Relaxed structures: SbBrCl3

In SbBrCl3, one Br atom in 6 (site 1 of 2) was replaced by S, Te or I. All runs used one cell of 30 atoms, in which the atoms and the lattice relaxed.

SbBrCl3 (P1), relaxed in r2SCAN+D3(BJ):
30
Lattice="-2.8463 7.147 5.9388 1.0829 -7.8727 6.2743 8.2157 7.474 0.6539" pbc="T T T"
Sb 0.018 -0.029 0.077
Br 6.013 6.354 1.29
Cl 0.189 1.041 2.135
Br 3.675 2.789 2.668
Cl 0.657 4.362 3.86
Cl 2.331 -1.427 4.103
Cl 3.76 6.071 4.209
Cl 7.444 4.338 4.408
Sb 1.285 -3.779 4.676
Sb 2.713 3.719 4.783
Cl 1.175 1.417 5.471
Cl 4.462 0.644 5.616
Cl 2.604 8.915 5.577
Cl 5.891 8.142 5.722
Cl 7.962 1.393 6.019
Sb 2.53 -0.404 6.457
Cl -1.661 5.169 6.645
Sb 3.959 7.094 6.563
Br 0.309 -1.495 7.016
Cl 3.697 -2.353 7.086
Br 1.738 6.003 7.122
Cl 5.126 5.145 7.192
Cl 2.701 0.666 8.515
Br -0.6 2.438 8.501
Cl 4.13 8.164 8.621
Br 6.187 2.414 9.049
Cl 3.169 3.987 10.241
Cl 6.271 5.696 10.59
Sb 5.225 3.344 11.163
Cl 0.187 0.293 11.448

SbBrCl3 (P1), relaxed in rVV10:
30
Lattice="-2.8312 7.0244 6.0095 0.9885 -7.7091 6.2722 8.155 7.3779 0.6148" pbc="T T T"
Sb 0.04 -0.041 0.123
Br 5.911 6.181 1.211
Cl 0.146 0.968 2.262
Br 3.622 2.674 2.59
Cl 0.58 4.386 3.757
Cl 2.373 -1.315 4.058
Cl 3.818 6.055 4.176
Cl 7.29 4.393 4.255
Sb 1.202 -3.686 4.615
Sb 2.647 3.684 4.732
Cl 1.04 1.489 5.536
Cl 4.423 0.802 5.741
Cl 2.485 8.859 5.654
Cl 5.868 8.172 5.858
Cl 7.75 1.496 6.034
Sb 2.474 -0.38 6.513
Sb 3.919 6.991 6.63
Cl -1.599 4.973 6.724
Br 0.19 -1.536 6.985
Cl 3.666 -2.39 7.104
Br 1.635 5.835 7.103
Cl 5.111 4.98 7.222
Br -0.654 2.328 8.482
Cl 2.58 0.63 8.652
Cl 4.025 8 8.769
Br 6.056 2.335 8.98
Cl 3.014 4.047 10.147
Cl 6.252 5.716 10.565
Sb 5.08 3.346 11.121
Cl 0.147 0.456 11.633

S substituting for Br (site 1 of 2) in SbBrCl3 (P1), 1 in 6, spin-polarized, relaxed in r2SCAN+D3(BJ):
30
Lattice="-2.6891 6.9524 5.9522 0.9073 -7.7604 6.345 8.343 7.5399 0.6206" pbc="T T T"
Sb 0.029 -0.058 0.075
Br 6.145 6.425 1.297
Cl 0.243 1.01 2.135
S 3.612 2.74 2.668
Cl 0.911 4.341 3.803
Cl 2.302 -1.454 4.134
Cl 3.994 6.032 4.292
Cl 7.472 4.515 4.463
Sb 1.162 -3.787 4.734
Sb 2.917 3.589 4.778
Cl 4.476 0.608 5.545
Cl 1.198 1.415 5.506
Cl 2.688 8.889 5.481
Cl 5.986 8.215 5.847
Cl 7.908 1.565 6.079
Sb 2.543 -0.419 6.456
Cl -1.498 4.94 6.642
Sb 4.033 7.107 6.585
Cl 3.731 -2.356 7.111
Br 0.332 -1.483 7.099
Br 1.828 5.995 7.11
Cl 5.246 5.248 7.361
Cl 2.793 0.678 8.493
Br -0.662 2.193 8.553
Cl 4.049 8.298 8.611
Br 6.18 2.41 9.108
Cl 3.21 4.086 10.229
Cl 6.362 5.694 10.657
Sb 5.201 3.342 11.212
Cl 0.171 0.201 11.525

S substituting for Br (site 1 of 2) in SbBrCl3 (P1), 1 in 6, spin-polarized, relaxed in rVV10:
30
Lattice="-2.6119 6.7991 6.0106 0.7842 -7.5896 6.3637 8.3269 7.4845 0.5981" pbc="T T T"
Sb 0.056 -0.057 0.132
Br 6.103 6.297 1.288
Cl 0.258 0.968 2.262
S 3.562 2.68 2.537
Cl 0.862 4.331 3.741
Cl 2.363 -1.399 4.091
Cl 4.071 6.004 4.263
Cl 7.365 4.626 4.362
Sb 1.087 -3.688 4.685
Sb 2.908 3.537 4.723
Cl 2.616 8.837 5.52
Cl 4.488 0.731 5.641
Cl 1.12 1.461 5.551
Cl 6 8.238 5.966
Cl 7.719 1.708 6.137
Sb 2.528 -0.407 6.538
Sb 4.02 7.024 6.641
Cl -1.376 4.721 6.72
Br 0.241 -1.533 7.108
Br 1.78 5.816 7.107
Cl 3.738 -2.41 7.226
Cl 5.275 5.133 7.428
Br -0.711 2.026 8.525
Cl 2.724 0.688 8.631
Cl 3.935 8.232 8.729
Br 6.084 2.382 9.068
Cl 3.104 4.19 10.193
Cl 6.386 5.725 10.665
Sb 5.109 3.385 11.211
Cl 0.172 0.325 11.685

Te substituting for Br (site 1 of 2) in SbBrCl3 (P1), 1 in 6, spin-polarized, relaxed in r2SCAN+D3(BJ):
30
Lattice="-2.7442 7.2099 6.1997 0.9482 -7.8151 6.3564 8.13 7.6037 0.7121" pbc="T T T"
Sb 8.014 7.661 0.845
Cl 2.953 4.261 1.321
Br 5.773 6.568 1.419
Cl 0.185 1.015 2.25
Te 3.563 2.554 2.97
Cl 2.387 -1.484 3.909
Cl 0.401 4.41 4.189
Cl 3.542 6.024 4.432
Sb 1.391 -3.609 4.549
Cl 7.359 4.596 4.538
Cl 4.59 1.48 5.074
Sb 2.386 3.814 5.268
Cl 1.122 1.35 5.595
Cl 5.848 8.127 5.677
Cl 2.592 9.042 5.671
Cl 7.717 1.704 6.351
Sb 2.656 -0.255 6.714
Sb 3.927 7.258 6.692
Cl -1.773 5.241 6.874
Br 0.599 -1.595 7.384
Cl 5.042 5.326 7.433
Br 1.703 6.274 7.456
Cl 2.831 1.098 8.629
Br -0.631 2.447 8.632
Cl 4.218 8.497 8.652
Br 6.133 2.849 9.471
Cl 2.964 4.283 10.561
Cl 5.944 6.076 10.998
Sb 5.026 3.725 11.532
Cl 0.077 0.386 11.833

Te substituting for Br (site 1 of 2) in SbBrCl3 (P1), 1 in 6, spin-polarized, relaxed in rVV10:
30
Lattice="-2.6859 7.0485 6.2551 0.8039 -7.6238 6.3391 8.1674 7.5471 0.6794" pbc="T T T"
Sb 8.088 7.587 0.836
Br 5.782 6.436 1.372
Cl 0.228 0.994 2.331
Te 3.555 2.544 2.907
Cl 2.367 -1.411 3.903
Cl 0.388 4.526 4.11
Cl 7.244 4.668 4.409
Cl 3.684 6.001 4.421
Sb 1.245 -3.552 4.532
Cl 4.52 1.393 5.035
Sb 2.352 3.818 5.247
Cl 1.004 1.42 5.644
Cl 2.568 9.008 5.736
Cl 5.943 8.171 5.804
Cl 7.568 1.867 6.349
Sb 2.578 -0.306 6.722
Sb 3.983 7.191 6.768
Cl -1.666 5.001 6.944
Br 0.412 -1.648 7.273
Cl 3.806 -3.283 7.546
Cl 5.1 5.209 7.527
Br 1.689 6.161 7.523
Br -0.657 2.334 8.616
Cl 2.755 0.974 8.739
Cl 4.217 8.465 8.774
Br 6.059 2.775 9.372
Cl 2.9 4.36 10.512
Cl 5.987 6.101 10.943
Sb 4.978 3.718 11.499
Cl 0.053 0.499 11.912

I substituting for Br (site 1 of 2) in SbBrCl3 (P1), 1 in 6, relaxed in r2SCAN+D3(BJ):
30
Lattice="-2.9854 7.3237 6.0118 1.2359 -7.913 6.2255 8.113 7.3979 0.7241" pbc="T T T"
Sb -0.006 -0.012 0.079
Br 5.908 6.233 1.319
Cl 0.106 1.037 2.154
I 3.72 2.769 2.57
Cl 0.551 4.37 3.949
Cl 2.369 -1.381 4.111
Cl 3.647 6.113 4.269
Cl 7.423 4.221 4.435
Sb 1.382 -3.751 4.643
Sb 2.63 3.763 4.859
Cl 1.144 1.417 5.526
Cl 2.525 8.949 5.644
Cl 4.449 0.702 5.732
Cl 5.806 8.161 5.78
Cl 7.983 1.276 6.042
Sb 2.511 -0.39 6.507
Sb 3.875 7.12 6.626
Cl -1.786 5.382 6.709
Br 0.301 -1.539 6.99
Cl 3.701 -2.338 7.105
Cl 5.028 5.152 7.229
Br 1.646 6.052 7.197
Br -0.591 2.669 8.549
Cl 2.617 0.64 8.591
Cl 4.074 8.172 8.693
Br 6.217 2.49 9.107
Cl 3.151 3.982 10.316
Cl 6.209 5.777 10.667
Sb 5.235 3.403 11.221
Cl 0.175 0.48 11.509

I substituting for Br (site 1 of 2) in SbBrCl3 (P1), 1 in 6, relaxed in rVV10:
30
Lattice="-2.9423 7.1647 6.1094 1.1182 -7.6847 6.208 8.0872 7.2936 0.7126" pbc="T T T"
Sb 0.013 -0.032 0.118
Br 5.842 6.039 1.264
Cl 0.078 0.951 2.274
I 3.69 2.701 2.545
Cl 0.491 4.422 3.883
Cl 2.437 -1.269 4.048
Cl 7.297 4.32 4.312
Cl 3.735 6.084 4.278
Sb 1.301 -3.618 4.565
Sb 2.549 3.743 4.892
Cl 1.016 1.495 5.577
Cl 2.425 8.881 5.743
Cl 4.424 0.894 5.839
Cl 5.811 8.195 5.965
Cl 7.781 1.421 6.071
Sb 2.48 -0.352 6.577
Sb 3.86 7.018 6.727
Cl -1.704 5.136 6.798
Br 0.193 -1.562 6.968
Cl 3.688 -2.379 7.16
Br 1.556 5.889 7.221
Cl 5.03 4.99 7.294
Br -0.642 2.535 8.533
Cl 2.519 0.65 8.726
Cl 3.982 8.014 8.877
Br 6.107 2.424 9.045
Cl 3.027 4.095 10.237
Cl 6.234 5.819 10.662
Sb 5.123 3.439 11.186
Cl 0.142 0.649 11.694
